Computed properties of Mg2CdPAs (P3m1)

This crystal was modelled from Mg2ZnPAs (P3m1; itself made from Mg2ZnAs2 by substitution) by replacing Zn by Cd.

The geometry is from PBE (VASP, 500 eV cutoff) under symmetry constraints. Single-point runs followed with the hybrid PBE0@PBE (GPAW). Values from the machine-learned potential PET-OMAD-S follow a separate relaxation.

Computing times, on virtual CPUs of a shared server
Method | k-points | One run
PBE (VASP) | 11×11×6 | not given
PBE0@PBE (GPAW) | 6×6×4 | 2.7 min on 4 CPUs
PET-OMAD-S | n/a | under 1 s on 1 CPU
One run is the wall time to compute the 5-atom cell from scratch, at fixed geometry with those k-points, plus any analysis of its bands, orbitals and charges, which differs between methods.

The PBE0@PBE k-mesh misses a band edge, which was reached by a step of 0.18 eV along the PBE bands. The formation energy's elemental references include orthorhombic P.

Band gap (eV): PBE gives 0.53, PBE0@PBE gives 1.68
Formation energy (eV/atom): PBE gives −0.434, PET-OMAD-S gives −0.438
Volume per atom (Å³): PBE gives 21.26, PET-OMAD-S gives 20.43
Bulk modulus (GPa): PET-OMAD-S gives 60
Highest TO phonon at Γ (cm⁻¹): PBE gives 288, PET-OMAD-S gives 298

In PBE the gap is indirect; the valence edge is mainly As p and P p; the conduction edge is mainly Mg s and Cd s.

At 0 K, PBE finds no imaginary vibration at the zone centre.

The crystal is trigonal (P3m1). Its primitive cell in POSCAR format:
Mg2CdPAs
1.0
4.2466 0 0
-2.1233 3.6777 0
0 0 6.8053
Mg P Cd As
2 1 1 1
Direct
0 0 0.9933
0.6667 0.3333 0.6472
0.3333 0.6667 0.7708
0.3333 0.6667 0.3744
0.6667 0.3333 0.2143